Computed properties of BaPbZr2O6 (Cm)

BaPbZr2O6 was modelled from BaSrZr2O6 (Cm; itself made from BaTiO3 by substitution) by replacing Sr by Pb, then relaxing it anew from a structure of space group Cm.

Method
Quantum ESPRESSO relaxed the cell in LDA, with GBRV 1.5 ultrasoft LDA pseudopotentials, cutoffs of 40 Ry for the orbitals and 320 Ry for the density, and Gaussian smearing of 0.02 eV. That geometry also served for the hybrid HSE06@PBE (GPAW).

Computing times, on virtual CPUs of a shared server
Method | k-points | One run
LDA (Quantum ESPRESSO) | 6×6×3 | 2.1 min on 4 CPUs
r2SCAN (VASP) | 6×6×3 | not given
HSE06@PBE (GPAW) | 3×3×2 | not given
One run is the wall time to compute the 10-atom cell from scratch, at fixed geometry with those k-points, plus any analysis of its bands, orbitals and charges, which differs between methods.

The HSE06@PBE k-mesh misses a band edge, which was reached by a step of 0.46 eV along the LDA bands. Spin-orbit coupling is left out of the properties listed below, though the crystal holds Pb.

Properties
Method | Band gap (eV) | Formation energy (eV/atom) | Volume per atom (Å³) | Harmonic-mean electron mass (m_e)
LDA | 3.43 | −3.233 | 14.23 | 0.621
HSE06@PBE | 5.32 | n/a | n/a | n/a

In LDA the gap is indirect; the valence edge is mainly O p; the conduction edge is mainly Zr d. The machine-learned potential MACE-MPA-0 disagrees on the volume per atom, giving 15.34 Å³.

Experiment
A sample of this composition has been made, with a cell that fits Pm-3m (Pokharel et al., 2018).

Stability
At 0 K, LDA finds it unstable, with imaginary vibration at the zone centre (down to 41i cm⁻¹). Local-orbital PBE in the program SIESTA relaxes the crystal into a higher symmetry, or very nearly so.

Structure
The crystal is monoclinic (Cm). Its primitive cell in JSON:
{"lattice_angstrom": [[2.9519, -2.9188, 0.0029], [2.9519, 2.9188, 0.0029], [-0.0254, 0.0, 8.2591]], "species": ["O", "O", "O", "O", "O", "O", "Pb", "Zr", "Zr", "Ba"], "fractional": [[0.0102, 0.5356, 0.2447], [0.5356, 0.0102, 0.2447], [0.5116, 0.5116, 0.496], [0.0087, 0.5267, 0.7422], [0.5267, 0.0087, 0.7422], [0.5395, 0.5395, 0.9972], [0.9345, 0.9345, 0.0045], [0.4971, 0.4971, 0.248], [0.4969, 0.4969, 0.7493], [0.9969, 0.9969, 0.5023]]}